Trigonal HfTi3Sn2 from first principles

This crystal was modelled from Ti2Sn (P63/mmc) by replacing 25% of the Ti by Hf in an ordered pattern, then rearranging the Ti and Hf atoms into a pattern of space group P3m1.

How was it computed?
VASP relaxed the cell in r2SCAN, with PBE PAW potentials (Ti_sv, Sn_d, Hf_pv), a 450 eV cutoff, Gaussian smearing of 0.1 eV. A copy was also relaxed with PBEsol (GPAW) and the machine-learned potential PET-MAD-S 1.6.

Computing times, on virtual CPUs of a shared Intel Xeon server
Method | k-points | One run
r2SCAN (VASP) | 8×8×3 | not given
r2SCAN (GPAW) | 8×8×3 | 12 min on 8 CPUs
PBEsol (GPAW) | 8×8×3 | 4.1 min on 8 CPUs
rSCAN (VASP) | 8×8×3 | not given
HLE17 (VASP) | 8×8×3 | not given
PET-MAD-S 1.6 | n/a | under 1 s on 1 CPU
One run is the wall time to compute the 12-atom cell from scratch, at fixed geometry with those k-points, plus any analysis of its bands, orbitals and charges, which differs between methods.

The density of states is a broadened average over interpolated bands, and can be 20% or more from the value at the Fermi level itself.

Where are the atoms?
Trigonal, P3m1 (No. 156), with a = 4.809 Å, c = 11.394 Å
Ti 1c (2/3, 1/3, 0.0070), 1c (2/3, 1/3, 0.4949), 1c (2/3, 1/3, 0.2532), 1a (0, 0, 0.1265), 1a (0, 0, 0.6239), 1b (1/3, 2/3, 0.3750)
Hf 1c (2/3, 1/3, 0.7475), 1b (1/3, 2/3, 0.8789)
Sn 1a (0, 0, 0.3749), 1a (0, 0, 0.8781), 1b (1/3, 2/3, 0.1316), 1b (1/3, 2/3, 0.6196)

What does the calculation predict?
Property | r2SCAN | PBEsol | PET-MAD-S 1.6
Formation energy (eV/atom) | −0.345 | −0.377 | −0.353
Volume per atom (Å³) | 19.01 | 18.51 | 18.97
Bulk modulus (GPa) | n/a | n/a | 115
Density of states within 0.4 eV of E_F (states/eV per atom) | 0.74 | 0.86 | n/a

It has no band gap in r2SCAN, and the states at the Fermi level are mainly Ti d.

What is known of its stability?
At 0 K, PET-MAD-S 1.6 finds no imaginary vibration in a supercell of 48 atoms. In r2SCAN another ordering, of space group P-3m1, lies 36 meV/atom lower.